Relaxed structures: MoSSe

In a sheet of MoSSe, every Mo atom was replaced by Ti or W. Each began in the structure of MoSSe, and the atoms and the in-plane lattice relaxed within its symmetry.

A sheet of TiSSe, held on the lattice of MoSSe, relaxed in PBEsol (Quantum ESPRESSO):
3
Lattice="3.2006 0 0 -1.6003 2.7718 0 0 0 16.2411" pbc="T T F"
S 1.6 0.924 6.533
Ti 0 1.848 7.997
Se 1.6 0.924 9.744
